Relaxed structures: CuGaSe2

The crystal structure of CuGaSe2 was changed from I-42d to P4/mmm or I41/amd. The composition was held, and the atoms and the lattice relaxed within each structure's symmetry.

CuGaSe2 (P4/mmm), unstable to distortion according to a learned potential, relaxed in LDA (VASP):
{"group": "P4/mmm", "cell": {"a": 3.675, "c": 5.135}, "sites": [["Cu", "1a", 0, 0, 0], ["Ga", "1d", 0.5, 0.5, 0.5], ["Se", "1b", 0, 0, 0.5], ["Se", "1c", 0.5, 0.5, 0]]}

CuGaSe2 (I41/amd), unstable to distortion according to a learned potential, relaxed in LDA (VASP):
{"group": "I4_1/amd", "origin": 2, "cell": {"a": 5.162, "c": 10.394}, "sites": [["Cu", "4b", 0, 0.25, 0.375], ["Ga", "4a", 0, 0.25, 0.875], ["Se", "8e", 0, 0.25, 0.1278]]}
